Relaxed structures: TiAl2N3

In TiAl2N3, every Ti atom was replaced by Cr, Ga or Ru. Each began in the structure of TiAl2N3, and the atoms and the lattice relaxed within its symmetry.

GaAl2N3 (Pmmn), relaxed in PBEsol (VASP):
{"group": "Pmmn", "origin": 2, "cell": {"a": 2.904, "b": 4.102, "c": 8.728}, "sites": [["Al", "2b", 0.25, 0.75, 0.2451], ["Al", "2b", 0.25, 0.75, 0.9189], ["Ga", "2b", 0.25, 0.75, 0.5857], ["N", "2a", 0.25, 0.25, 0.242], ["N", "2a", 0.25, 0.25, 0.5906], ["N", "2a", 0.25, 0.25, 0.9179]]}

RuAl2N3 (Pmmn), relaxed in PBEsol (VASP):
{"group": "Pmmn", "origin": 2, "cell": {"a": 2.868, "b": 4.15, "c": 8.85}, "sites": [["Al", "2b", 0.25, 0.75, 0.2332], ["Al", "2b", 0.25, 0.75, 0.9143], ["N", "2a", 0.25, 0.25, 0.2433], ["N", "2a", 0.25, 0.25, 0.6095], ["N", "2a", 0.25, 0.25, 0.9236], ["Ru", "2b", 0.25, 0.75, 0.5578]]}

CrAl2N3 (Pmmn), held on the lattice of TiAl2N3, spin-polarized, relaxed in PBEsol (VASP):
{"group": "Pmmn", "origin": 2, "cell": {"a": 2.887, "b": 4.096, "c": 8.789}, "sites": [["Al", "2b", 0.25, 0.75, 0.2474], ["Al", "2b", 0.25, 0.75, 0.9169], ["Cr", "2b", 0.25, 0.75, 0.5799], ["N", "2a", 0.25, 0.25, 0.246], ["N", "2a", 0.25, 0.25, 0.5894], ["N", "2a", 0.25, 0.25, 0.9176]]}
